Crystal record: Cr3Ru (Cmcm)

The starting structure is a calculated one from the Open Quantum Materials Database.

The geometry is from PBEsol (VASP, 500 eV cutoff) under symmetry constraints. Values from the machine-learned potential PET-OMat-S follow a separate relaxation.

Computing times, on virtual CPUs of a shared AMD EPYC server
Method | k-points | One run
PBEsol (VASP) | 8×8×9 | not given
r2SCAN (VASP) | 8×8×9 | not given
MS1 (VASP) | 8×8×9 | not given
PET-OMat-S | n/a | under 1 s on 1 CPU
PBEsol+DMFT (w2dynamics) | 8×8×8 | 22 min on 8 CPUs
One run is the wall time to compute the 8-atom cell from scratch, at fixed geometry with those k-points, plus any analysis of its bands, orbitals and charges, which differs between methods. DMFT's k-points and times are for primitive cells, which can have fewer atoms, and one run covers its bands and all the iterations of its loop.

The spins were started parallel, and another order may lie lower.

data_Cr3Ru
_symmetry_space_group_name_H-M 'Cmcm'
_symmetry_Int_Tables_number 63
_cell_length_a 5.857
_cell_length_b 8.147
_cell_length_c 3.988
_cell_angle_alpha 90
_cell_angle_beta 90
_cell_angle_gamma 90
loop_
_atom_site_label
_atom_site_fract_x
_atom_site_fract_y
_atom_site_fract_z
Cr1 0 0.1301 0.75
Cr2 0.2303 0.1234 0.25
Ru1 0 0.3836 0.25

Property | Method and value
Formation energy (eV/atom) | PET-OMat-S gives 0.108
Volume per atom (Å³) | PET-OMat-S gives 12.26
Bulk modulus (GPa) | PET-OMat-S gives 223

Dynamical mean-field theory (PBEsol+DMFT in w2dynamics; U = 4.5 eV and J = 0.7 eV on Cr d; U = 4.7 eV and J = 0.62 eV on Ru d) describes the paramagnet at 600 K. Such results depend on U and J. The paramagnet is a Fermi liquid. It has a mass enhancement of 1.4 and no large unscreened d moment.

At 0 K, PET-OMat-S finds no imaginary vibration in a supercell of 64 atoms. In PBEsol it is unstable against its elements.